Relaxed structures: CoNi2Ga

Biaxial strain was applied to CoNi2Ga in the (001) plane. Positive strain is tensile. The atoms and the rest of the lattice relaxed, so that the only stress is the imposed one.

CoNi2Ga (P4/mmm), spin-polarized, relaxed in r2SCAN (our DFT code):
{"group": "P4/mmm", "cell": {"a": 3.609, "c": 3.478}, "sites": [["Co", "1a", 0, 0, 0], ["Ga", "1c", 0.5, 0.5, 0], ["Ni", "2e", 0, 0.5, 0.5]]}

CoNi2Ga (P4/mmm), spin-polarized, relaxed in AM05 (VASP):
{"group": "P4/mmm", "cell": {"a": 3.507, "c": 3.565}, "sites": [["Co", "1a", 0, 0, 0], ["Ga", "1c", 0.5, 0.5, 0], ["Ni", "2e", 0, 0.5, 0.5]]}

CoNi2Ga (P4/mmm), spin-polarized, relaxed in TM (VASP):
{"group": "P4/mmm", "cell": {"a": 3.569, "c": 3.497}, "sites": [["Co", "1a", 0, 0, 0], ["Ga", "1c", 0.5, 0.5, 0], ["Ni", "2e", 0, 0.5, 0.5]]}

CoNi2Ga (P4/mmm), spin-polarized, relaxed in HSE06 (our DFT code) (doubtful):
{"group": "P4/mmm", "cell": {"a": 3.699, "c": 3.427}, "sites": [["Co", "1a", 0, 0, 0], ["Ga", "1c", 0.5, 0.5, 0], ["Ni", "2e", 0, 0.5, 0.5]]}

CoNi2Ga (P4/mmm), spin-polarized, relaxed in LDA (CP2K):
{"group": "P4/mmm", "cell": {"a": 3.478, "c": 3.541}, "sites": [["Co", "1a", 0, 0, 0], ["Ga", "1c", 0.5, 0.5, 0], ["Ni", "2e", 0, 0.5, 0.5]]}

CoNi2Ga (P4/mmm), -1% biaxial strain in the (001) plane, spin-polarized, relaxed in r2SCAN (our DFT code):
{"group": "P4/mmm", "cell": {"a": 3.573, "c": 3.523}, "sites": [["Co", "1a", 0, 0, 0], ["Ga", "1c", 0.5, 0.5, 0], ["Ni", "2e", 0, 0.5, 0.5]]}

CoNi2Ga (P4/mmm), -1% biaxial strain in the (001) plane, spin-polarized, relaxed in PBEsol (our DFT code):
{"group": "P4/mmm", "cell": {"a": 3.48, "c": 3.61}, "sites": [["Co", "1a", 0, 0, 0], ["Ga", "1c", 0.5, 0.5, 0], ["Ni", "2e", 0, 0.5, 0.5]]}

CoNi2Ga (P4/mmm), -1% biaxial strain in the (001) plane, spin-polarized, relaxed in AM05 (VASP):
{"group": "P4/mmm", "cell": {"a": 3.472, "c": 3.608}, "sites": [["Co", "1a", 0, 0, 0], ["Ga", "1c", 0.5, 0.5, 0], ["Ni", "2e", 0, 0.5, 0.5]]}

CoNi2Ga (P4/mmm), -1% biaxial strain in the (001) plane, spin-polarized, relaxed in TM (VASP):
{"group": "P4/mmm", "cell": {"a": 3.534, "c": 3.546}, "sites": [["Co", "1a", 0, 0, 0], ["Ga", "1c", 0.5, 0.5, 0], ["Ni", "2e", 0, 0.5, 0.5]]}

CoNi2Ga (P4/mmm), -1% biaxial strain in the (001) plane, spin-polarized, relaxed in HSE06 (our DFT code):
{"group": "P4/mmm", "cell": {"a": 3.661, "c": 3.47}, "sites": [["Co", "1a", 0, 0, 0], ["Ga", "1c", 0.5, 0.5, 0], ["Ni", "2e", 0, 0.5, 0.5]]}

CoNi2Ga (P4/mmm), -2% biaxial strain in the (001) plane, spin-polarized, relaxed in r2SCAN (our DFT code):
{"group": "P4/mmm", "cell": {"a": 3.537, "c": 3.564}, "sites": [["Co", "1a", 0, 0, 0], ["Ga", "1c", 0.5, 0.5, 0], ["Ni", "2e", 0, 0.5, 0.5]]}

CoNi2Ga (P4/mmm), -2% biaxial strain in the (001) plane, spin-polarized, relaxed in PBEsol (our DFT code):
{"group": "P4/mmm", "cell": {"a": 3.445, "c": 3.651}, "sites": [["Co", "1a", 0, 0, 0], ["Ga", "1c", 0.5, 0.5, 0], ["Ni", "2e", 0, 0.5, 0.5]]}

CoNi2Ga (P4/mmm), -2% biaxial strain in the (001) plane, spin-polarized, relaxed in AM05 (VASP):
{"group": "P4/mmm", "cell": {"a": 3.437, "c": 3.649}, "sites": [["Co", "1a", 0, 0, 0], ["Ga", "1c", 0.5, 0.5, 0], ["Ni", "2e", 0, 0.5, 0.5]]}

CoNi2Ga (P4/mmm), -2% biaxial strain in the (001) plane, spin-polarized, relaxed in TM (VASP):
{"group": "P4/mmm", "cell": {"a": 3.499, "c": 3.59}, "sites": [["Co", "1a", 0, 0, 0], ["Ga", "1c", 0.5, 0.5, 0], ["Ni", "2e", 0, 0.5, 0.5]]}

CoNi2Ga (P4/mmm), -2% biaxial strain in the (001) plane, spin-polarized, relaxed in HSE06 (our DFT code):
{"group": "P4/mmm", "cell": {"a": 3.624, "c": 3.514}, "sites": [["Co", "1a", 0, 0, 0], ["Ga", "1c", 0.5, 0.5, 0], ["Ni", "2e", 0, 0.5, 0.5]]}

CoNi2Ga (P4/mmm), -3% biaxial strain in the (001) plane, spin-polarized, relaxed in r2SCAN (our DFT code):
{"group": "P4/mmm", "cell": {"a": 3.501, "c": 3.605}, "sites": [["Co", "1a", 0, 0, 0], ["Ga", "1c", 0.5, 0.5, 0], ["Ni", "2e", 0, 0.5, 0.5]]}

CoNi2Ga (P4/mmm), -3% biaxial strain in the (001) plane, spin-polarized, relaxed in PBEsol (our DFT code):
{"group": "P4/mmm", "cell": {"a": 3.41, "c": 3.694}, "sites": [["Co", "1a", 0, 0, 0], ["Ga", "1c", 0.5, 0.5, 0], ["Ni", "2e", 0, 0.5, 0.5]]}

CoNi2Ga (P4/mmm), -3% biaxial strain in the (001) plane, spin-polarized, relaxed in AM05 (VASP):
{"group": "P4/mmm", "cell": {"a": 3.402, "c": 3.692}, "sites": [["Co", "1a", 0, 0, 0], ["Ga", "1c", 0.5, 0.5, 0], ["Ni", "2e", 0, 0.5, 0.5]]}

CoNi2Ga (P4/mmm), -3% biaxial strain in the (001) plane, spin-polarized, relaxed in TM (VASP):
{"group": "P4/mmm", "cell": {"a": 3.463, "c": 3.642}, "sites": [["Co", "1a", 0, 0, 0], ["Ga", "1c", 0.5, 0.5, 0], ["Ni", "2e", 0, 0.5, 0.5]]}

CoNi2Ga (P4/mmm), -3% biaxial strain in the (001) plane, spin-polarized, relaxed in HSE06 (our DFT code):
{"group": "P4/mmm", "cell": {"a": 3.587, "c": 3.561}, "sites": [["Co", "1a", 0, 0, 0], ["Ga", "1c", 0.5, 0.5, 0], ["Ni", "2e", 0, 0.5, 0.5]]}

CoNi2Ga (P4/mmm), -3% biaxial strain in the (001) plane, other dimensions held, spin-polarized, relaxed in r2SCAN (our DFT code):
{"group": "P4/mmm", "cell": {"a": 3.501, "c": 3.479}, "sites": [["Co", "1a", 0, 0, 0], ["Ga", "1c", 0.5, 0.5, 0], ["Ni", "2e", 0, 0.5, 0.5]]}

CoNi2Ga (P4/mmm), -3% biaxial strain in the (001) plane, other dimensions held, spin-polarized, relaxed in PBEsol (our DFT code):
{"group": "P4/mmm", "cell": {"a": 3.41, "c": 3.567}, "sites": [["Co", "1a", 0, 0, 0], ["Ga", "1c", 0.5, 0.5, 0], ["Ni", "2e", 0, 0.5, 0.5]]}

CoNi2Ga (P4/mmm), -3% biaxial strain in the (001) plane, other dimensions held, spin-polarized, relaxed in AM05 (VASP):
{"group": "P4/mmm", "cell": {"a": 3.402, "c": 3.565}, "sites": [["Co", "1a", 0, 0, 0], ["Ga", "1c", 0.5, 0.5, 0], ["Ni", "2e", 0, 0.5, 0.5]]}

CoNi2Ga (P4/mmm), -3% biaxial strain in the (001) plane, other dimensions held, spin-polarized, relaxed in TM (VASP):
{"group": "P4/mmm", "cell": {"a": 3.463, "c": 3.497}, "sites": [["Co", "1a", 0, 0, 0], ["Ga", "1c", 0.5, 0.5, 0], ["Ni", "2e", 0, 0.5, 0.5]]}

CoNi2Ga (P4/mmm), -3% biaxial strain in the (001) plane, other dimensions held, spin-polarized, relaxed in HSE06 (our DFT code):
{"group": "P4/mmm", "cell": {"a": 3.587, "c": 3.428}, "sites": [["Co", "1a", 0, 0, 0], ["Ga", "1c", 0.5, 0.5, 0], ["Ni", "2e", 0, 0.5, 0.5]]}
